Relaxed structures: Au4SiO4

In Au4SiO4, a fraction x of the Si atoms was replaced by Ge. Every composition used one cell of 18 atoms with 2 of these sites, and the atoms and the lattice relaxed.

Au4SiO4 (P42/n), relaxed in r2SCAN (VASP) (doubtful: two programs disagree under PBEsol):
{"group": "P4_2/n", "origin": 2, "cell": {"a": 6.951, "c": 5.528}, "sites": [["Au", "8g", 0.065, 0.6422, 0.3271], ["O", "8g", 0.0615, 0.185, 0.4113], ["Si", "2a", 0.25, 0.25, 0.25]]}

Au4SiO4 (P42/n), relaxed in PBEsol (GPAW) (doubtful: two programs disagree under PBEsol):
{"group": "P4_2/n", "origin": 2, "cell": {"a": 6.928, "c": 5.54}, "sites": [["Au", "8g", 0.0653, 0.6428, 0.3281], ["O", "8g", 0.0616, 0.1798, 0.4141], ["Si", "2a", 0.25, 0.25, 0.25]]}

Au8SiGeO8 (P-4), relaxed in PBEsol (GPAW) (doubtful: two programs disagree under PBEsol):
{"group": "P-4", "cell": {"a": 7.219, "c": 5.271}, "sites": [["Au", "4h", 0.1157, 0.3299, 0.4218], ["Au", "4h", 0.1782, 0.6102, 0.923], ["Ge", "1a", 0, 0, 0], ["O", "4h", 0.0713, 0.8019, 0.1829], ["O", "4h", 0.3164, 0.438, 0.6704], ["Si", "1d", 0.5, 0.5, 0.5]]}

Au4GeO4 (P42/n), relaxed in PBEsol (GPAW) (doubtful: two programs disagree under PBEsol):
{"group": "P4_2/n", "origin": 2, "cell": {"a": 7.387, "c": 5.17}, "sites": [["Au", "8g", 0.0798, 0.635, 0.3276], ["Ge", "2a", 0.25, 0.25, 0.25], ["O", "8g", 0.0545, 0.1834, 0.434]]}
